Relaxed structures: ZnSn2GeO4

In ZnSn2GeO4, every Zn atom was replaced by Cu or Cd. Each began in the structure of ZnSn2GeO4, and the atoms and the lattice relaxed within its symmetry.

CdSn2GeO4 (Cm), held on the lattice of ZnSn2GeO4, relaxed in rev-vdW-DF2 (VASP):
{"group": "Cm", "cell": {"a": 4.989, "b": 4.518, "c": 10.976, "beta": 100.51}, "sites": [["Cd", "2a", 0.4042, 0.5, 0.2663], ["Ge", "2a", 0.1886, 0, 0.7637], ["O", "2a", 0.0525, 0, 0.4704], ["O", "2a", 0.3317, 0.5, 0.8177], ["O", "2a", 0.3599, 0, 0.9513], ["O", "2a", 0.4518, 0, 0.3041], ["Sn", "2a", 0.3007, 0.5, 0.0036], ["Sn", "2a", 0.4937, 0, 0.506]]}
